Crystal record: Hf2TaVC4 (P4/mmm)

Hf2TaVC4 was built from Hf2TaNbC4 (P4/mmm; itself made from TaC by substitution) by replacing Nb by V.

PBEsol: plane-wave DFT (our DFT code), gave the structure
PET-OMat-S: machine-learned potential, relaxed for itself
r2SCAN: meta-GGA DFT (our DFT code), relaxed for itself

Computing times, on virtual CPUs of a shared Intel Xeon (Granite Rapids) server
Method | k-points | One run
PBEsol (our DFT code) | 13×13×5 | 65 s on 1 CPU
r2SCAN (our DFT code) | 13×13×5 | 34 s on 1 CPU
PET-OMat-S | n/a | under 1 s on 1 CPU
One run is the wall time to compute the 8-atom cell from scratch, at fixed geometry with those k-points, plus any analysis of its bands, orbitals and charges, which differs between methods.

The density of states is a broadened average over interpolated bands, and can be 20% or more from the value at the Fermi level itself. The formation energy's elemental references include diamond-cubic C.

Property | PBEsol | PET-OMat-S | r2SCAN
Formation energy (eV/atom) | −0.718 | −0.713 | −0.816
Volume per atom (Å³) | 11.08 | 11.38 | 11.30
Bulk modulus (GPa) | 280 | 254 | 275
Density of states at E_F (states/eV per atom) | 0.39 | n/a | 0.36
Shear modulus (GPa) | 203 | 186 | 206
Debye temperature from elasticity (K) | 609 | 584 | 614
Highest phonon at Γ (cm⁻¹) | 769 | 753 | 765

It has no band gap in PBEsol, and the states at the Fermi level are mainly V d and C p.

At 0 K, PBEsol finds an imaginary vibration in a supercell of 144 atoms, which may only come from too few k-points, though PBEsol in the program Quantum ESPRESSO finds no imaginary vibration at the zone centre.

data_Hf2TaVC4
_symmetry_space_group_name_H-M 'P4/mmm'
_symmetry_Int_Tables_number 123
_cell_length_a 3.159
_cell_length_b 3.159
_cell_length_c 8.88
_cell_angle_alpha 90
_cell_angle_beta 90
_cell_angle_gamma 90
loop_
_atom_site_label
_atom_site_fract_x
_atom_site_fract_y
_atom_site_fract_z
C1 0 0 0.5
C2 0.5 0.5 0.2464
C3 0 0 0
V1 0.5 0.5 0
Hf1 0 0 0.2436
Ta1 0.5 0.5 0.5